Relaxed structures: Rb2ZrClI3Br2

A uniaxial stress strained Rb2ZrClI3Br2 along [001]. Positive strain is tensile. Indices refer to the conventional cell of the ordered crystal (Cm). The atoms and the rest of the lattice relaxed, so that the only stress is the imposed one.

Rb2ZrClI3Br2 (Cm), relaxed in r2SCAN (our DFT code):
{"group": "Cm", "cell": {"a": 10.611, "b": 11.703, "c": 7.695, "beta": 132.47}, "sites": [["Br", "2a", 0.0341, 0.5, 0.464], ["Br", "2a", 0.4471, 0, 0.9065], ["Cl", "2a", 0.0817, 0, 0.1117], ["I", "2a", 0.4568, 0.5, 0.517], ["I", "4b", 0.252, 0.2477, 0.0009], ["Rb", "4b", 0.2414, 0.2296, 0.4923], ["Zr", "2a", 0.2592, 0, 0.0144]]}

Rb2ZrClI3Br2 (Cm), relaxed in vdW-DF3-opt2 (Quantum ESPRESSO):
{"group": "Cm", "cell": {"a": 10.308, "b": 11.52, "c": 7.542, "beta": 132.49}, "sites": [["Br", "2a", 0.039, 0.5, 0.4759], ["Br", "2a", 0.4554, 0, 0.9107], ["Cl", "2a", 0.0704, 0, 0.1051], ["I", "2a", 0.4519, 0.5, 0.5079], ["I", "4b", 0.2516, 0.251, 0.9991], ["Rb", "4b", 0.2435, 0.2286, 0.4936], ["Zr", "2a", 0.2589, 0, 0.015]]}

Rb2ZrClI3Br2 (Cm), relaxed in HISS (our DFT code):
{"group": "Cm", "cell": {"a": 10.793, "b": 11.669, "c": 7.742, "beta": 132.62}, "sites": [["Br", "2a", 0.0344, 0.5, 0.4567], ["Br", "2a", 0.4376, 0, 0.8982], ["Cl", "2a", 0.0929, 0, 0.1207], ["I", "2a", 0.4589, 0.5, 0.5237], ["I", "4b", 0.2528, 0.2468, 0.0027], ["Rb", "4b", 0.238, 0.2323, 0.4903], ["Zr", "2a", 0.2601, 0, 0.0147]]}

Rb2ZrClI3Br2 (Cm), +1% uniaxial strain along [001], relaxed in r2SCAN (our DFT code):
{"group": "Cm", "cell": {"a": 10.661, "b": 11.657, "c": 7.773, "beta": 132.8}, "sites": [["Br", "2a", 0.034, 0.5, 0.4628], ["Br", "2a", 0.4474, 0, 0.9097], ["Cl", "2a", 0.0814, 0, 0.1089], ["I", "2a", 0.457, 0.5, 0.518], ["I", "4b", 0.2519, 0.2485, 0.0007], ["Rb", "4b", 0.2415, 0.229, 0.4924], ["Zr", "2a", 0.2592, 0, 0.0144]]}

Rb2ZrClI3Br2 (Cm), +1% uniaxial strain along [001], relaxed in PBEsol (our DFT code):
{"group": "Cm", "cell": {"a": 10.509, "b": 11.43, "c": 7.65, "beta": 133.01}, "sites": [["Br", "2a", 0.0376, 0.5, 0.4686], ["Br", "2a", 0.4507, 0, 0.912], ["Cl", "2a", 0.0789, 0, 0.1076], ["I", "2a", 0.4551, 0.5, 0.5126], ["I", "4b", 0.2509, 0.251, 0.9997], ["Rb", "4b", 0.241, 0.2296, 0.4925], ["Zr", "2a", 0.2595, 0, 0.0149]]}

Rb2ZrClI3Br2 (Cm), +1% uniaxial strain along [001], relaxed in LDA (VASP):
{"group": "Cm", "cell": {"a": 10.067, "b": 11.191, "c": 7.423, "beta": 132.69}, "sites": [["Br", "2a", 0.0435, 0.5, 0.48], ["Br", "2a", 0.4592, 0, 0.9127], ["Cl", "2a", 0.0682, 0, 0.1057], ["I", "2a", 0.4485, 0.5, 0.5039], ["I", "4b", 0.2507, 0.2546, 0.9978], ["Rb", "4b", 0.2428, 0.2269, 0.4932], ["Zr", "2a", 0.2593, 0, 0.0156]]}

Rb2ZrClI3Br2 (Cm), +1% uniaxial strain along [001], relaxed in vdW-DF3-opt2 (Quantum ESPRESSO):
{"group": "Cm", "cell": {"a": 10.35, "b": 11.466, "c": 7.618, "beta": 132.77}, "sites": [["Br", "2a", 0.0382, 0.5, 0.4746], ["Br", "2a", 0.4561, 0, 0.9144], ["Cl", "2a", 0.0696, 0, 0.1016], ["I", "2a", 0.4526, 0.5, 0.5092], ["I", "4b", 0.2516, 0.2519, 0.9989], ["Rb", "4b", 0.2436, 0.2278, 0.4937], ["Zr", "2a", 0.2588, 0, 0.0151]]}

Rb2ZrClI3Br2 (Cm), +1% uniaxial strain along [001], relaxed in HSE06 (our DFT code):
{"group": "Cm", "cell": {"a": 10.967, "b": 11.709, "c": 7.876, "beta": 132.9}, "sites": [["Br", "2a", 0.0336, 0.5, 0.4524], ["Br", "2a", 0.4342, 0, 0.8978], ["Cl", "2a", 0.0963, 0, 0.1207], ["I", "2a", 0.4603, 0.5, 0.5291], ["I", "4b", 0.2534, 0.2464, 0.0028], ["Rb", "4b", 0.2369, 0.2326, 0.4896], ["Zr", "2a", 0.2605, 0, 0.0151]]}

Rb2ZrClI3Br2 (Cm), +1% uniaxial strain along [001], relaxed in HISS (our DFT code):
{"group": "Cm", "cell": {"a": 10.854, "b": 11.627, "c": 7.82, "beta": 133.02}, "sites": [["Br", "2a", 0.035, 0.5, 0.4557], ["Br", "2a", 0.4373, 0, 0.9006], ["Cl", "2a", 0.0933, 0, 0.1186], ["I", "2a", 0.4585, 0.5, 0.5245], ["I", "4b", 0.2527, 0.2475, 0.0025], ["Rb", "4b", 0.238, 0.232, 0.4905], ["Zr", "2a", 0.26, 0, 0.0147]]}

Rb2ZrClI3Br2 (Cm), +2% uniaxial strain along [001], relaxed in r2SCAN (our DFT code):
{"group": "Cm", "cell": {"a": 10.714, "b": 11.608, "c": 7.835, "beta": 133.03}, "sites": [["Br", "2a", 0.4277, 0.5, 0.4618], ["Br", "2a", 0.4652, 0, 0.9127], ["Cl", "2a", 0.0249, 0, 0.1061], ["I", "2a", 0.0618, 0.5, 0.519], ["I", "4b", 0.2487, 0.2506, 0.0004], ["Rb", "4b", 0.251, 0.2285, 0.4926], ["Zr", "2a", 0.2553, 0.5, 0.0144]]}

Rb2ZrClI3Br2 (Cm), +2% uniaxial strain along [001], relaxed in PBEsol (our DFT code):
{"group": "Cm", "cell": {"a": 10.565, "b": 11.382, "c": 7.696, "beta": 133.12}, "sites": [["Br", "2a", 0.4296, 0.5, 0.4674], ["Br", "2a", 0.4642, 0, 0.9149], ["Cl", "2a", 0.0262, 0, 0.1052], ["I", "2a", 0.0584, 0.5, 0.5136], ["I", "4b", 0.2486, 0.2481, 0.9994], ["Rb", "4b", 0.2517, 0.2291, 0.4926], ["Zr", "2a", 0.2554, 0.5, 0.0149]]}

Rb2ZrClI3Br2 (Cm), +2% uniaxial strain along [001], relaxed in LDA (VASP):
{"group": "Cm", "cell": {"a": 10.117, "b": 11.138, "c": 7.423, "beta": 132.39}, "sites": [["Br", "2a", 0.4357, 0.5, 0.4789], ["Br", "2a", 0.4565, 0, 0.916], ["Cl", "2a", 0.0349, 0, 0.1027], ["I", "2a", 0.056, 0.5, 0.5049], ["I", "4b", 0.2468, 0.2444, 0.9975], ["Rb", "4b", 0.2507, 0.2263, 0.4934], ["Zr", "2a", 0.2564, 0.5, 0.0157]]}

Rb2ZrClI3Br2 (Cm), +2% uniaxial strain along [001], relaxed in vdW-DF3-opt2 (Quantum ESPRESSO):
{"group": "Cm", "cell": {"a": 10.401, "b": 11.412, "c": 7.621, "beta": 132.48}, "sites": [["Br", "2a", 0.4356, 0.5, 0.4734], ["Br", "2a", 0.4613, 0, 0.9177], ["Cl", "2a", 0.0294, 0, 0.0986], ["I", "2a", 0.0573, 0.5, 0.5104], ["I", "4b", 0.247, 0.2471, 0.9985], ["Rb", "4b", 0.2502, 0.2272, 0.4938], ["Zr", "2a", 0.2564, 0.5, 0.0152]]}

Rb2ZrClI3Br2 (Cm), +2% uniaxial strain along [001], relaxed in HSE06 (our DFT code):
{"group": "Cm", "cell": {"a": 11.01, "b": 11.67, "c": 7.954, "beta": 133.34}, "sites": [["Br", "2a", 0.0336, 0.5, 0.4522], ["Br", "2a", 0.4351, 0, 0.9021], ["Cl", "2a", 0.095, 0, 0.1164], ["I", "2a", 0.4598, 0.5, 0.5286], ["I", "4b", 0.2529, 0.2471, 0.0023], ["Rb", "4b", 0.2381, 0.2318, 0.4907], ["Zr", "2a", 0.2601, 0, 0.0148]]}

Rb2ZrClI3Br2 (Cm), +2% uniaxial strain along [001], relaxed in HISS (our DFT code):
{"group": "Cm", "cell": {"a": 10.885, "b": 11.582, "c": 7.898, "beta": 133.41}, "sites": [["Br", "2a", 0.0343, 0.5, 0.4553], ["Br", "2a", 0.4392, 0, 0.9061], ["Cl", "2a", 0.091, 0, 0.1131], ["I", "2a", 0.4584, 0.5, 0.5242], ["I", "4b", 0.2522, 0.2483, 0.0019], ["Rb", "4b", 0.2394, 0.2306, 0.4915], ["Zr", "2a", 0.2595, 0, 0.0143]]}

Rb2ZrClI3Br2 (Cm), +3% uniaxial strain along [001], relaxed in r2SCAN (our DFT code):
{"group": "Cm", "cell": {"a": 10.772, "b": 11.555, "c": 7.829, "beta": 132.75}, "sites": [["Br", "2a", 0.4265, 0.5, 0.4609], ["Br", "2a", 0.468, 0, 0.9157], ["Cl", "2a", 0.0223, 0, 0.1034], ["I", "2a", 0.0626, 0.5, 0.5197], ["I", "4b", 0.2485, 0.2496, 0.0001], ["Rb", "4b", 0.2513, 0.2281, 0.4928], ["Zr", "2a", 0.2553, 0.5, 0.0144]]}

Rb2ZrClI3Br2 (Cm), +3% uniaxial strain along [001], relaxed in PBEsol (our DFT code):
{"group": "Cm", "cell": {"a": 10.624, "b": 11.334, "c": 7.693, "beta": 132.86}, "sites": [["Br", "2a", 0.4281, 0.5, 0.4663], ["Br", "2a", 0.4669, 0, 0.9174], ["Cl", "2a", 0.0237, 0, 0.1031], ["I", "2a", 0.0595, 0.5, 0.5145], ["I", "4b", 0.2484, 0.2472, 0.9991], ["Rb", "4b", 0.2519, 0.2288, 0.4928], ["Zr", "2a", 0.2553, 0.5, 0.0148]]}

Rb2ZrClI3Br2 (Cm), +3% uniaxial strain along [001], relaxed in LDA (VASP):
{"group": "Cm", "cell": {"a": 10.172, "b": 11.083, "c": 7.422, "beta": 132.11}, "sites": [["Br", "2a", 0.4346, 0.5, 0.4778], ["Br", "2a", 0.4595, 0, 0.919], ["Cl", "2a", 0.0323, 0, 0.1002], ["I", "2a", 0.0568, 0.5, 0.506], ["I", "4b", 0.2465, 0.2433, 0.997], ["Rb", "4b", 0.2509, 0.2258, 0.4936], ["Zr", "2a", 0.2564, 0.5, 0.0157]]}

Rb2ZrClI3Br2 (Cm), +3% uniaxial strain along [001], relaxed in vdW-DF3-opt2 (Quantum ESPRESSO):
{"group": "Cm", "cell": {"a": 10.457, "b": 11.357, "c": 7.621, "beta": 132.21}, "sites": [["Br", "2a", 0.4346, 0.5, 0.4722], ["Br", "2a", 0.4642, 0, 0.9207], ["Cl", "2a", 0.0268, 0, 0.096], ["I", "2a", 0.058, 0.5, 0.5115], ["I", "4b", 0.2468, 0.2461, 0.9982], ["Rb", "4b", 0.2503, 0.2267, 0.494], ["Zr", "2a", 0.2564, 0.5, 0.0152]]}

Rb2ZrClI3Br2 (Cm), +3% uniaxial strain along [001], relaxed in HSE06 (our DFT code):
{"group": "Cm", "cell": {"a": 11.065, "b": 11.623, "c": 8.001, "beta": 133.53}, "sites": [["Br", "2a", 0.4174, 0.5, 0.4517], ["Br", "2a", 0.4699, 0, 0.9052], ["Cl", "2a", 0.0188, 0, 0.1138], ["I", "2a", 0.0698, 0.5, 0.529], ["I", "4b", 0.249, 0.252, 0.0017], ["Rb", "4b", 0.2529, 0.2314, 0.4911], ["Zr", "2a", 0.2547, 0.5, 0.0147]]}

Rb2ZrClI3Br2 (Cm), +3% uniaxial strain along [001], relaxed in HISS (our DFT code):
{"group": "Cm", "cell": {"a": 10.966, "b": 11.54, "c": 7.919, "beta": 133.41}, "sites": [["Br", "2a", 0.418, 0.5, 0.4543], ["Br", "2a", 0.4689, 0, 0.9063], ["Cl", "2a", 0.0202, 0, 0.1136], ["I", "2a", 0.068, 0.5, 0.5254], ["I", "4b", 0.2494, 0.2509, 0.0017], ["Rb", "4b", 0.2529, 0.231, 0.4913], ["Zr", "2a", 0.2547, 0.5, 0.0145]]}

Rb2ZrClI3Br2 (Cm), +3% uniaxial strain along [001], other dimensions held, relaxed in r2SCAN (our DFT code):
{"group": "Cm", "cell": {"a": 10.762, "b": 11.705, "c": 7.848, "beta": 132.71}, "sites": [["Br", "2a", 0.4244, 0.5, 0.4585], ["Br", "2a", 0.4665, 0, 0.9128], ["Cl", "2a", 0.0232, 0, 0.1056], ["I", "2a", 0.0643, 0.5, 0.5213], ["I", "4b", 0.2492, 0.2523, 0.001], ["Rb", "4b", 0.2512, 0.2275, 0.4929], ["Zr", "2a", 0.2551, 0.5, 0.0141]]}

Rb2ZrClI3Br2 (Cm), +3% uniaxial strain along [001], other dimensions held, relaxed in PBEsol (our DFT code):
{"group": "Cm", "cell": {"a": 10.607, "b": 11.48, "c": 7.707, "beta": 132.78}, "sites": [["Br", "2a", 0.4258, 0.5, 0.4639], ["Br", "2a", 0.4653, 0, 0.9147], ["Cl", "2a", 0.0247, 0, 0.1051], ["I", "2a", 0.0613, 0.5, 0.5161], ["I", "4b", 0.2492, 0.2499, 0], ["Rb", "4b", 0.2519, 0.2281, 0.4929], ["Zr", "2a", 0.2551, 0.5, 0.0145]]}

Rb2ZrClI3Br2 (Cm), +3% uniaxial strain along [001], other dimensions held, relaxed in LDA (VASP):
{"group": "Cm", "cell": {"a": 10.166, "b": 11.242, "c": 7.428, "beta": 132.08}, "sites": [["Br", "2a", 0.4328, 0.5, 0.4761], ["Br", "2a", 0.4581, 0, 0.9166], ["Cl", "2a", 0.033, 0, 0.1019], ["I", "2a", 0.0579, 0.5, 0.5064], ["I", "4b", 0.2475, 0.2462, 0.9981], ["Rb", "4b", 0.2507, 0.2251, 0.4938], ["Zr", "2a", 0.2561, 0.5, 0.0152]]}

Rb2ZrClI3Br2 (Cm), +3% uniaxial strain along [001], other dimensions held, relaxed in vdW-DF3-opt2 (Quantum ESPRESSO):
{"group": "Cm", "cell": {"a": 10.452, "b": 11.52, "c": 7.622, "beta": 132.18}, "sites": [["Br", "2a", 0.433, 0.5, 0.4711], ["Br", "2a", 0.4629, 0, 0.9184], ["Cl", "2a", 0.0274, 0, 0.0974], ["I", "2a", 0.0592, 0.5, 0.5117], ["I", "4b", 0.2476, 0.2489, 0.9991], ["Rb", "4b", 0.2502, 0.2261, 0.4942], ["Zr", "2a", 0.2562, 0.5, 0.0148]]}

Rb2ZrClI3Br2 (Cm), +3% uniaxial strain along [001], other dimensions held, relaxed in HSE06 (our DFT code):
{"group": "Cm", "cell": {"a": 11.063, "b": 11.761, "c": 8.031, "beta": 133.4}, "sites": [["Br", "2a", 0.0343, 0.5, 0.4475], ["Br", "2a", 0.4321, 0, 0.8992], ["Cl", "2a", 0.0982, 0, 0.119], ["I", "2a", 0.4596, 0.5, 0.533], ["I", "4b", 0.2532, 0.2455, 0.0029], ["Rb", "4b", 0.2374, 0.2311, 0.4904], ["Zr", "2a", 0.2603, 0, 0.0147]]}

Rb2ZrClI3Br2 (Cm), +3% uniaxial strain along [001], other dimensions held, relaxed in HISS (our DFT code):
{"group": "Cm", "cell": {"a": 10.945, "b": 11.671, "c": 7.953, "beta": 133.32}, "sites": [["Br", "2a", 0.4145, 0.5, 0.4505], ["Br", "2a", 0.4665, 0, 0.9017], ["Cl", "2a", 0.0218, 0, 0.1171], ["I", "2a", 0.0711, 0.5, 0.5288], ["I", "4b", 0.25, 0.2533, 0.0028], ["Rb", "4b", 0.2529, 0.2305, 0.4909], ["Zr", "2a", 0.2545, 0.5, 0.0144]]}
